Relaxed structures: Rb2KAlF6

In Rb2KAlF6, one K atom in 4 was replaced by Na or Hg. All runs used one cell of 40 atoms, in which the atoms and the lattice relaxed.

Rb2KAlF6 (Fm-3m), relaxed in PBEsol (VASP):
{"group": "Fm-3m", "cell": {"a": 8.655}, "sites": [["Al", "4a", 0, 0, 0], ["F", "24e", 0, 0, 0.2107], ["K", "4b", 0, 0, 0.5], ["Rb", "8c", 0.25, 0.25, 0.25]]}

Rb2KAlF6 (Fm-3m), relaxed in r2SCAN+D3(BJ) (VASP):
{"group": "Fm-3m", "cell": {"a": 8.608}, "sites": [["Al", "4a", 0, 0, 0], ["F", "24e", 0, 0, 0.2104], ["K", "4b", 0, 0, 0.5], ["Rb", "8c", 0.25, 0.25, 0.25]]}

Na substituting for K in Rb2KAlF6 (Fm-3m), 1 in 4, relaxed in PBEsol (VASP):
{"group": "Pm-3m", "cell": {"a": 8.575}, "sites": [["Al", "1a", 0, 0, 0], ["Al", "3c", 0, 0.5, 0.5], ["F", "6e", 0, 0, 0.212], ["F", "6f", 0.218, 0.5, 0.5], ["F", "12h", 0, 0.2892, 0.5], ["K", "3d", 0, 0, 0.5], ["Na", "1b", 0.5, 0.5, 0.5], ["Rb", "8g", 0.2517, 0.2517, 0.2517]]}

Na substituting for K in Rb2KAlF6 (Fm-3m), 1 in 4, relaxed in r2SCAN+D3(BJ) (VASP):
{"group": "Pm-3m", "cell": {"a": 8.524}, "sites": [["Al", "1a", 0, 0, 0], ["Al", "3c", 0, 0.5, 0.5], ["F", "6e", 0, 0, 0.2118], ["F", "6f", 0.2185, 0.5, 0.5], ["F", "12h", 0, 0.2894, 0.5], ["K", "3d", 0, 0, 0.5], ["Na", "1b", 0.5, 0.5, 0.5], ["Rb", "8g", 0.2515, 0.2515, 0.2515]]}

Hg substituting for K in Rb2KAlF6 (Fm-3m), 1 in 4, spin-polarized, relaxed in PBEsol (VASP):
{"group": "Pm-3m", "cell": {"a": 8.674}, "sites": [["Al", "1a", 0, 0, 0], ["Al", "3c", 0, 0.5, 0.5], ["F", "6e", 0, 0, 0.2105], ["F", "6f", 0.2102, 0.5, 0.5], ["F", "12h", 0, 0.2899, 0.5], ["Hg", "1b", 0.5, 0.5, 0.5], ["K", "3d", 0, 0, 0.5], ["Rb", "8g", 0.2507, 0.2507, 0.2507]]}

Hg substituting for K in Rb2KAlF6 (Fm-3m), 1 in 4, spin-polarized, relaxed in r2SCAN+D3(BJ) (VASP):
{"group": "Pm-3m", "cell": {"a": 8.632}, "sites": [["Al", "1a", 0, 0, 0], ["Al", "3c", 0, 0.5, 0.5], ["F", "6e", 0, 0, 0.2101], ["F", "6f", 0.2093, 0.5, 0.5], ["F", "12h", 0, 0.2901, 0.5], ["Hg", "1b", 0.5, 0.5, 0.5], ["K", "3d", 0, 0, 0.5], ["Rb", "8g", 0.2504, 0.2504, 0.2504]]}
